Computed properties of Ir5Co2NiAl8 (Pmmm)

Ir5Co2NiAl8 was built from Ru5Co3Al8 (Pmmm; itself made from RuAl by substitution) by replacing Ru by Ir, then replacing 33.3% of the Co by Ni in an ordered pattern.

VASP relaxed the cell in PBEsol, with PBE PAW potentials (Al, Co, Ni, Ir), a 450 eV cutoff, Gaussian smearing of 0.1 eV. That geometry also served for r2SCAN+rVV10 (VASP). A copy was also relaxed with the machine-learned potential PET-OMat-S.

Computing times, on virtual CPUs of a shared server
Method | k-points | One run
PBEsol (VASP) | 10×5×3 | 2.6 min on 12 CPUs
r2SCAN+rVV10 (VASP) | 10×5×3 | 17 min on 12 CPUs
PET-OMat-S | n/a | under 1 s on 1 CPU
One run is the wall time to compute the 16-atom cell from scratch, at fixed geometry with those k-points, plus any analysis of its bands, orbitals and charges, which differs between methods.

The density of states is a broadened average over interpolated bands, and can be 20% or more from the value at the Fermi level itself. The spins were started parallel, and another order may lie lower.

The crystal is orthorhombic (Pmmm). Its primitive cell in fractional coordinates:
a, b, c = 2.946, 5.899, 11.677 Å; α, β, γ = 90°, 90°, 90°
Al 0 0.7511 0.6157
Al 0 0.2489 0.6157
Al 0 0.7511 0.3843
Al 0 0.2489 0.3843
Al 0 0.7591 0.1225
Al 0 0.2409 0.1225
Al 0 0.7591 0.8775
Al 0 0.2409 0.8775
Ni 0.5 0.5 0.5
Co 0.5 0 0.5
Co 0.5 0 0
Ir 0.5 0.5 0.2538
Ir 0.5 0 0.2542
Ir 0.5 0.5 0
Ir 0.5 0.5 0.7462
Ir 0.5 0 0.7458

At 0 K, PET-OMat-S finds no imaginary vibration in a supercell of 32 atoms.

Property | PBEsol | PET-OMat-S | r2SCAN+rVV10
Formation energy (eV/atom) | −0.830 | −0.826 | n/a
Spin moment per atom (μB) | 0.04 | n/a | 0.10
Volume per atom (Å³) | 12.68 | 13.01 | n/a
Bulk modulus (GPa) | n/a | 204 | n/a
Density of states within 0.4 eV of E_F (states/eV per atom) | 0.31 | n/a | 0.23

It has no band gap in PBEsol, and the states at the Fermi level are mainly Co d and Ir d.